Relaxed structures: Mg5ZnS3Se3

In Mg5ZnS3Se3, a fraction x of the S atoms was replaced by Te. Every composition used one cell of 12 atoms with 3 of these sites, and the atoms and the lattice relaxed.

Mg5ZnS3Se3 (R3), relaxed in AM05 (VASP):
{"group": "R3", "cell": {"a": 7.077, "c": 19.817}, "sites": [["Mg", "3a", 0, 0, 0.3255], ["Mg", "3a", 0, 0, 0.9983], ["Mg", "9b", 0.0024, 0.3399, 0.1704], ["S", "9b", 0.0038, 0.3222, 0.6277], ["Se", "3a", 0, 0, 0.1286], ["Se", "3a", 0, 0, 0.4549], ["Se", "3a", 0, 0, 0.7886], ["Zn", "3a", 0, 0, 0.6637]]}

Mg5ZnS3Se3 (R3), relaxed in OFR2 (VASP):
{"group": "R3", "cell": {"a": 7.018, "c": 19.711}, "sites": [["Mg", "3a", 0, 0, 0.0018], ["Mg", "3a", 0, 0, 0.6738], ["Mg", "9b", 0.0057, 0.3355, 0.1629], ["S", "9b", 0.013, 0.343, 0.0392], ["Se", "3a", 0, 0, 0.2111], ["Se", "3a", 0, 0, 0.5448], ["Se", "3a", 0, 0, 0.8721], ["Zn", "3a", 0, 0, 0.3361]]}

Mg5ZnS3Se3 (R3), relaxed in LDA (CP2K):
{"group": "R3", "cell": {"a": 7.02, "c": 19.746}, "sites": [["Mg", "3a", 0, 0, 0.3256], ["Mg", "3a", 0, 0, 0.9999], ["Mg", "9b", 0.001, 0.3409, 0.1703], ["S", "9b", 0.0046, 0.3211, 0.6277], ["Se", "3a", 0, 0, 0.1296], ["Se", "3a", 0, 0, 0.4547], ["Se", "3a", 0, 0, 0.7873], ["Zn", "3a", 0, 0, 0.6629]]}

Mg5ZnTeS2Se3 (P1), relaxed in PBEsol (our DFT code):
12
Lattice="3.6641 2.0654 6.7401 -3.5853 2.0593 6.6998 0.0342 -4.145 6.7262" pbc="T T T"
Se -0.006 0.051 4.26
Zn -0.148 0.037 6.725
S -1.119 -1.998 7.434
Te 2.357 0.028 7.508
S -1.155 1.971 7.596
Mg -1.123 -2.075 9.9
Mg -1.164 2.019 10.093
Mg 2.447 0.008 10.248
Se 0.017 -0.07 10.969
Mg -3.39 -1.908 13.391
Mg 0.167 -0.221 13.526
Se 0.159 -0.034 17.568

Mg5ZnTeS2Se3 (P1), relaxed in AM05 (VASP):
12
Lattice="3.6719 2.0733 6.7592 -3.5998 2.0682 6.7222 0.0316 -4.1601 6.7465" pbc="T T T"
Se -0.006 0.05 4.27
Zn -0.149 0.035 6.747
S -1.128 -2.007 7.464
Te 2.362 0.025 7.531
S -1.161 1.982 7.614
Mg -1.134 -2.081 9.939
Mg -1.171 2.03 10.12
Mg 2.451 0.008 10.277
Se 0.014 -0.066 10.997
Mg -3.412 -1.915 13.438
Mg 0.161 -0.219 13.561
Se 0.148 -0.031 17.626

Mg5ZnTeS2Se3 (P1), relaxed in OFR2 (VASP):
12
Lattice="3.6347 2.0579 6.7236 -3.5693 2.0528 6.6902 0.0283 -4.1253 6.7114" pbc="T T T"
Se -0.008 0.052 4.246
Zn -0.152 0.035 6.714
S -1.126 -2 7.432
Te 2.348 0.023 7.497
S -1.156 1.977 7.583
Mg -1.13 -2.063 9.889
Mg -1.165 2.021 10.067
Mg 2.427 0.01 10.221
Se 0.008 -0.061 10.936
Mg -3.386 -1.899 13.369
Mg 0.152 -0.215 13.479
Se 0.14 -0.028 17.545

Mg5ZnTeS2Se3 (P1), relaxed in LDA (CP2K):
12
Lattice="3.6476 2.0486 6.7404 -3.5697 2.0424 6.7005 0.0336 -4.1225 6.7302" pbc="T T T"
Se -0.007 0.055 4.287
Zn -0.167 0.031 6.741
S -1.106 -1.99 7.436
Te 2.334 0.023 7.506
S -1.148 1.948 7.607
Mg -1.113 -2.071 9.9
Mg -1.164 1.996 10.109
Mg 2.439 0.021 10.23
Se 0.026 -0.078 10.974
Mg -3.369 -1.919 13.373
Mg 0.167 -0.227 13.525
Se 0.158 -0.033 17.562

Mg5ZnTe2SSe3 (P1), relaxed in PBEsol (our DFT code):
12
Lattice="3.7127 2.1079 6.8416 -3.676 2.0703 6.8336 -0.0141 -4.2854 6.8707" pbc="T T T"
Se 0.047 0.036 4.329
Mg -3.452 1.991 6.729
Zn -0.018 0.17 6.792
Te -1.175 -2.08 7.529
S -1.183 2.007 7.659
Te 2.379 0.027 7.806
Mg -1.224 2.03 10.162
Mg -1.212 -2.193 10.291
Mg 2.452 -0.026 10.609
Se -0.072 -0.062 11.135
Mg -0.145 -0.224 13.694
Se 0.044 -0.169 17.882

Mg5ZnTe2SSe3 (P1), relaxed in AM05 (VASP):
12
Lattice="3.7246 2.1183 6.8679 -3.6901 2.0835 6.8603 -0.0129 -4.2973 6.8935" pbc="T T T"
Se 0.044 0.036 4.343
Zn -0.024 0.169 6.819
Mg -3.467 2.01 6.76
Te -1.181 -2.085 7.568
S -1.188 2.02 7.689
Te 2.388 0.024 7.821
Mg -1.227 2.048 10.206
Mg -1.217 -2.192 10.338
Mg 2.461 -0.02 10.63
Se -0.067 -0.054 11.173
Mg -0.141 -0.22 13.739
Se 0.042 -0.153 17.955

Mg5ZnTe2SSe3 (P1), relaxed in OFR2 (VASP):
12
Lattice="3.6866 2.1001 6.8354 -3.657 2.0681 6.8294 -0.0128 -4.2544 6.8592" pbc="T T T"
Se 0.041 0.035 4.319
Mg -3.436 2 6.731
Zn -0.023 0.17 6.787
Te -1.175 -2.069 7.546
S -1.181 2.015 7.662
Te 2.376 0.022 7.785
Mg -1.221 2.037 10.156
Mg -1.212 -2.169 10.29
Mg 2.436 -0.02 10.565
Se -0.07 -0.047 11.116
Mg -0.139 -0.213 13.66
Se 0.035 -0.145 17.881

Mg5ZnTe3Se3 (R3), relaxed in PBEsol (our DFT code):
{"group": "R3", "cell": {"a": 7.538, "c": 21.064}, "sites": [["Mg", "3a", 0, 0, 0.662], ["Mg", "3a", 0, 0, 0.9915], ["Mg", "9b", 0.0006, 0.3367, 0.8405], ["Se", "3a", 0, 0, 0.2107], ["Se", "3a", 0, 0, 0.5404], ["Se", "3a", 0, 0, 0.8699], ["Te", "9b", 0.0137, 0.3439, 0.0408], ["Zn", "3a", 0, 0, 0.3278]]}

Mg5ZnTe3Se3 (R3), relaxed in AM05 (VASP):
{"group": "R3", "cell": {"a": 7.565, "c": 21.149}, "sites": [["Mg", "3a", 0, 0, 0.0083], ["Mg", "3a", 0, 0, 0.3382], ["Mg", "9b", 0.0031, 0.3338, 0.4929], ["Se", "3a", 0, 0, 0.1297], ["Se", "3a", 0, 0, 0.4596], ["Se", "3a", 0, 0, 0.7893], ["Te", "9b", 0.0028, 0.3227, 0.626], ["Zn", "3a", 0, 0, 0.6721]]}

Mg5ZnTe3Se3 (R3), relaxed in OFR2 (VASP):
{"group": "R3", "cell": {"a": 7.493, "c": 21.037}, "sites": [["Mg", "3a", 0, 0, 0.0083], ["Mg", "3a", 0, 0, 0.3387], ["Mg", "9b", 0.003, 0.334, 0.4932], ["Se", "3a", 0, 0, 0.1294], ["Se", "3a", 0, 0, 0.4597], ["Se", "3a", 0, 0, 0.7895], ["Te", "9b", 0.0025, 0.3237, 0.6256], ["Zn", "3a", 0, 0, 0.6722]]}

Mg5ZnTe3Se3 (R3), relaxed in LDA (CP2K):
{"group": "R3", "cell": {"a": 7.498, "c": 21.076}, "sites": [["Mg", "3a", 0, 0, 0.6622], ["Mg", "3a", 0, 0, 0.9921], ["Mg", "9b", 0.0001, 0.3362, 0.8398], ["Se", "3a", 0, 0, 0.2112], ["Se", "3a", 0, 0, 0.5411], ["Se", "3a", 0, 0, 0.8709], ["Te", "9b", 0.0148, 0.3454, 0.0407], ["Zn", "3a", 0, 0, 0.3273]]}
